Relaxed structures: PdNiSi2

In PdNiSi2, one Pd atom in 8 was replaced by In, Pt or Au. All runs used one cell of 32 atoms, in which the atoms and the lattice relaxed.

In substituting for Pd in PdNiSi2 (P21/m), 1 in 8, relaxed in PBE:
32
Lattice="-5.3436 0 -5.9391 5.445 0 -5.9492 5.3943 -7.0172 -0.005" pbc="T T T"
Ni 0.056 -0.993 -10.739
Pd 2.761 -4.425 -10.075
Si 6.193 -6.14 -9.569
Si 0.98 -2.622 -9.371
Si 4.617 -4.367 -8.417
Si -0.777 -0.896 -8.412
In 8.209 -6.14 -7.769
Pd 2.795 -2.642 -7.763
Pd 2.772 -6.14 -7.739
Ni 5.546 -6.14 -7.184
Ni 0.08 -2.641 -7.032
Ni 5.474 -2.622 -7.037
Si 1.609 -4.399 -6.446
Si 6.965 -4.25 -6.351
Si -3.786 -0.864 -6.441
Si 1.571 -1.013 -6.346
Si 3.923 -6.14 -5.508
Si -1.601 -2.629 -5.457
Si 3.793 -2.633 -5.462
Si 9.48 -6.14 -5.282
Ni 0.005 -4.27 -4.795
Ni 5.351 -4.349 -4.79
Ni -0.043 -0.914 -4.785
Pd 2.706 -4.441 -4.154
Pd -2.688 -0.821 -4.149
Pd 2.71 -0.838 -4.131
Si 6.26 -6.14 -3.491
Si 0.93 -2.641 -3.427
Si 4.652 -4.271 -2.555
Si -0.742 -0.992 -2.55
Pd 2.744 -2.621 -1.819
Ni 5.387 -6.14 -1.251

Pt substituting for Pd in PdNiSi2 (P21/m), 1 in 8, relaxed in PBE:
32
Lattice="-5.3729 0 -5.9307 5.4655 0 -5.9328 5.4192 -6.8233 -0.0011" pbc="T T T"
Ni 0.043 -0.848 -10.732
Pd 2.768 -4.267 -10.064
Si 6.366 -5.97 -9.358
Si 0.94 -2.564 -9.368
Si 4.619 -4.266 -8.43
Si -0.8 -0.851 -8.429
Pd 2.791 -5.97 -7.743
Pt 8.197 -5.97 -7.721
Pd 2.79 -2.593 -7.74
Ni 5.512 -5.97 -7.052
Ni 0.095 -2.566 -7.064
Ni 5.514 -2.552 -7.066
Si 1.655 -4.277 -6.382
Si 7.089 -4.24 -6.392
Si 1.67 -0.877 -6.391
Si -3.764 -0.841 -6.381
Si 3.851 -5.97 -5.479
Si 9.269 -5.97 -5.471
Si -1.563 -2.561 -5.479
Si 3.856 -2.556 -5.48
Ni -0.003 -4.269 -4.801
Ni 5.42 -4.268 -4.813
Ni 0.001 -0.85 -4.812
Pd 2.724 -4.253 -4.126
Pd -2.695 -0.865 -4.125
Pd 2.722 -0.85 -4.132
Si 6.315 -5.97 -3.436
Si 0.894 -2.554 -3.436
Si 4.562 -4.273 -2.502
Si -0.857 -0.845 -2.501
Pd 2.744 -2.525 -1.809
Ni 5.465 -5.97 -1.12

Au substituting for Pd in PdNiSi2 (P21/m), 1 in 8, relaxed in PBE:
32
Lattice="-5.3935 0 -5.9319 5.4931 0 -5.94 5.4433 -6.8437 -0.0041" pbc="T T T"
Ni 0.059 -0.896 -10.744
Pd 2.788 -4.289 -10.069
Si 6.35 -5.988 -9.429
Si 0.966 -2.569 -9.367
Si 4.646 -4.277 -8.436
Si -0.798 -0.856 -8.432
Pd 2.805 -5.988 -7.746
Au 8.246 -5.988 -7.734
Pd 2.81 -2.584 -7.748
Ni 5.541 -5.988 -7.075
Ni 0.091 -2.568 -7.06
Ni 5.534 -2.564 -7.064
Si 1.659 -4.286 -6.403
Si 7.084 -4.218 -6.37
Si 1.641 -0.915 -6.366
Si -3.784 -0.847 -6.398
Si 3.88 -5.988 -5.492
Si -1.582 -2.568 -5.48
Si 3.861 -2.565 -5.484
Si 9.4 -5.988 -5.412
Ni 5.429 -4.272 -4.806
Ni 0.009 -4.237 -4.808
Ni -0.015 -0.86 -4.802
Pd 2.736 -4.281 -4.136
Pd -2.707 -0.852 -4.132
Pd 2.738 -0.844 -4.133
Si 6.338 -5.988 -3.444
Si 0.916 -2.564 -3.431
Si 4.621 -4.245 -2.527
Si -0.823 -0.887 -2.523
Pd 2.76 -2.549 -1.812
Ni 5.485 -5.988 -1.15
